Relaxed structures: YScN2

In YScN2, every Sc atom was replaced by Al, Ga or In. Each began in the structure of YScN2, and the atoms and the lattice relaxed within its symmetry.

YAlN2 (C2/m), unstable to distortion according to a learned potential, relaxed in r2SCAN (VASP):
{"group": "C2/m", "cell": {"a": 5.513, "b": 10.094, "c": 5.326, "beta": 104.38}, "sites": [["Al", "2a", 0, 0, 0], ["Al", "4h", 0, 0.1356, 0.5], ["N", "4i", 0.213, 0, 0.7482], ["N", "8j", 0.2121, 0.1573, 0.2577], ["Y", "2d", 0, 0.5, 0.5], ["Y", "4g", 0, 0.3255, 0]]}

YAlN2 (C2/m), unstable to distortion according to a learned potential, relaxed in PBEsol (VASP):
{"group": "C2/m", "cell": {"a": 5.473, "b": 9.952, "c": 5.345, "beta": 104.95}, "sites": [["Al", "2a", 0, 0, 0], ["Al", "4h", 0, 0.1426, 0.5], ["N", "4i", 0.214, 0, 0.7492], ["N", "8j", 0.2179, 0.1602, 0.2597], ["Y", "2d", 0, 0.5, 0.5], ["Y", "4g", 0, 0.3276, 0]]}

YGaN2 (C2/m), unstable to distortion according to a learned potential, relaxed in PBEsol (VASP):
{"group": "C2/m", "cell": {"a": 5.447, "b": 10.213, "c": 5.425, "beta": 103.47}, "sites": [["Ga", "2a", 0, 0, 0], ["Ga", "4h", 0, 0.1496, 0.5], ["N", "4i", 0.2292, 0, 0.7616], ["N", "8j", 0.2236, 0.1624, 0.2618], ["Y", "2d", 0, 0.5, 0.5], ["Y", "4g", 0, 0.3282, 0]]}

YInN2 (C2/m), relaxed in r2SCAN (VASP):
{"group": "C2/m", "cell": {"a": 5.774, "b": 10.284, "c": 5.826, "beta": 108.14}, "sites": [["In", "2a", 0, 0, 0], ["In", "4h", 0, 0.1639, 0.5], ["N", "4i", 0.2464, 0, 0.7532], ["N", "8j", 0.246, 0.1666, 0.2524], ["Y", "2d", 0, 0.5, 0.5], ["Y", "4g", 0, 0.331, 0]]}

YInN2 (C2/m), relaxed in PBEsol (VASP):
{"group": "C2/m", "cell": {"a": 5.733, "b": 10.238, "c": 5.796, "beta": 108.12}, "sites": [["In", "2a", 0, 0, 0], ["In", "4h", 0, 0.1641, 0.5], ["N", "4i", 0.2485, 0, 0.7536], ["N", "8j", 0.2466, 0.1666, 0.2517], ["Y", "2d", 0, 0.5, 0.5], ["Y", "4g", 0, 0.3311, 0]]}

YAlN2 (C2/m), held on the lattice of YScN2, relaxed in r2SCAN (VASP):
{"group": "C2/m", "cell": {"a": 5.772, "b": 10.018, "c": 5.755, "beta": 109.11}, "sites": [["Al", "2a", 0, 0, 0], ["Al", "4h", 0, 0.1349, 0.5], ["N", "4i", 0.2178, 0, 0.7355], ["N", "8j", 0.21, 0.1555, 0.2513], ["Y", "2d", 0, 0.5, 0.5], ["Y", "4g", 0, 0.3259, 0]]}

YAlN2 (C2/m), held on the lattice of YScN2, relaxed in PBEsol (VASP):
{"group": "C2/m", "cell": {"a": 5.723, "b": 9.934, "c": 5.708, "beta": 109.12}, "sites": [["Al", "2a", 0, 0, 0], ["Al", "4h", 0, 0.1405, 0.5], ["N", "4i", 0.2173, 0, 0.7385], ["N", "8j", 0.2166, 0.1583, 0.2534], ["Y", "2d", 0, 0.5, 0.5], ["Y", "4g", 0, 0.3276, 0]]}
